CsScNb2O7 (P4/mmm)

This crystal was modelled from CsLaNb2O7 (P4/mmm) by replacing La by Sc.

Method
The geometry is from PBEsol (VASP, 520 eV cutoff) under symmetry constraints. Values from the machine-learned potential MACE-MPA-0 follow a separate relaxation.

Computing times, on virtual CPUs of a shared server
Method | k-points | One run
PBEsol (VASP) | 8×8×3 | 3.8 min on 1 CPU
MACE-MPA-0 | n/a | under 1 s on 1 CPU
One run is the wall time to compute the 11-atom cell from scratch, at fixed geometry with those k-points, plus any analysis of its bands, orbitals and charges, which differs between methods.

A machine-learned potential finds that this structure, once disturbed, distorts and gains at least 228 meV per atom.

Properties
Property | Method and value
Band gap (eV) | PBEsol gives 1.02
Formation energy (eV/atom) | PBEsol gives −2.686, MACE-MPA-0 gives −2.649
Volume per atom (Å³) | PBEsol gives 14.80, MACE-MPA-0 gives 15.67
Harmonic-mean electron mass (m_e) | PBEsol gives 0.459

In PBEsol the gap is indirect; the valence edge is mainly O p; the conduction edge is mainly Nb d and Sc d.

Stability
At 0 K, MACE-MPA-0 finds it unstable, with imaginary vibration at the zone centre (down to 302i cm⁻¹).

Structure
data_CsScNb2O7
_symmetry_space_group_name_H-M 'P4/mmm'
_symmetry_Int_Tables_number 123
_cell_length_a 3.827
_cell_length_b 3.827
_cell_length_c 11.115
_cell_angle_alpha 90
_cell_angle_beta 90
_cell_angle_gamma 90
loop_
_atom_site_label
_atom_site_fract_x
_atom_site_fract_y
_atom_site_fract_z
O1 0.5 0.5 0.3516
O2 0 0.5 0.1469
O3 0.5 0.5 0
Nb1 0.5 0.5 0.1903
Cs1 0 0 0.5
Sc1 0 0 0

Cs has 8 O at 3.17 Å; Nb has 6 O at 1.79 to 2.11 Å.